Relaxed structures: SnS2

In SnS2, every S atom was replaced by O, Se or Te. Each began in the structure of SnS2, and the atoms and the lattice relaxed within its symmetry.

SnO2 (Fd-3m), relaxed in PBE (VASP):
{"group": "Fd-3m", "origin": 2, "cell": {"a": 9.054}, "sites": [["O", "32e", 0.016, 0.016, 0.234], ["Sn", "16c", 0, 0, 0]]}

SnTe2 (Fd-3m), relaxed in PBE (VASP):
{"group": "Fd-3m", "origin": 2, "cell": {"a": 11.75}, "sites": [["Sn", "16c", 0, 0, 0], ["Te", "32e", 0.005, 0.005, 0.745]]}

SnSe2 (Fd-3m), held on the lattice of SnS2, relaxed in PBE (VASP):
{"group": "Fd-3m", "origin": 2, "cell": {"a": 10.543}, "sites": [["Se", "32e", 0.0055, 0.0055, 0.7445], ["Sn", "16c", 0, 0, 0]]}
